Crystal record: CrRh4RuAl2 (P4/mmm)

This crystal was derived from CrRh4NiGa2 (P4/mmm) by replacing Ga by Al, then replacing Ni by Ru.

Method
The geometry is from PBEsol (VASP, 500 eV cutoff) under symmetry constraints. Values from the machine-learned potential SevenNet-l3i5 and r2SCAN (VASP) follow a separate relaxation.

Computing times, on virtual CPUs of a shared Intel Xeon server
Method | k-points | One run
PBEsol (VASP) | 9×9×6 | not given
r2SCAN (VASP) | 9×9×6 | not given
SevenNet-l3i5 | n/a | under 1 s on 1 CPU
PBEsol+DMFT (w2dynamics) | 10×10×6 | 15 min on 8 CPUs
One run is the wall time to compute the 8-atom cell from scratch, at fixed geometry with those k-points, plus any analysis of its bands, orbitals and charges, which differs between methods. DMFT's k-points and times are for primitive cells, which can have fewer atoms, and one run covers its bands and all the iterations of its loop.

The cell's proportions changed by 29% as it relaxed. The anisotropy is the energy with the spins across an axis, as a mean over such directions, less that with them along it. Here that axis is the crystal's main axis of symmetry. It is the spin-orbit part alone, with no dipolar or shape energy, for a perfectly ordered crystal at 0 K, from the magnetic force theorem on a finer k-mesh than the one listed (in the first method, 17×17×9). In tests on 17 metals, PBEsol gave the measured sign for 16, but came within a factor of two for only 10. Bulk CrRh4RuAl2 was computed with parallel spins. At its relaxed geometry under PBEsol, one antiparallel start ends within 15 meV per magnetic atom, so the true order is left open.

Properties
Method | Formation energy (eV/atom) | Spin moment per atom (μB) | Volume per atom (Å³) | Magnetocrystalline anisotropy (positive for an easy axis), in meV/atom
PBEsol | −0.428 | 0.29 | 13.34 | −0.036
SevenNet-l3i5 | −0.494 | n/a | 13.89 | n/a
r2SCAN | −0.497 | 0.35 | 13.60 | n/a

It has no band gap in PBEsol, and the states at the Fermi level are mainly Rh d and Ru d. Dynamical mean-field theory (PBEsol+DMFT in w2dynamics; U = 4.5 eV and J = 0.7 eV on Cr d; U = 4.5 eV and J = 0.67 eV on Rh d; U = 4.7 eV and J = 0.62 eV on Ru d) describes the paramagnet at 600 K. Such results depend on U and J. The paramagnet is a bad metal, in which d electrons of Cr scatter too strongly to form quasiparticles, so it has no mass enhancement. It has unscreened d moments of up to 2.5 μB.

Stability
At 0 K, SevenNet-l3i5 finds no imaginary vibration in a supercell of 32 atoms.

Structure
The crystal is tetragonal (P4/mmm). Its primitive cell in POSCAR format:
CrRh4RuAl2
1.0
3.857 0 0
0 3.857 0
0 0 7.1717
Cr Ru Al Rh
1 1 2 4
Direct
0 0 0
0.5 0.5 0.5
0 0 0.5
0.5 0.5 0
0 0.5 0.2437
0 0.5 0.7563
0.5 0 0.2437
0.5 0 0.7563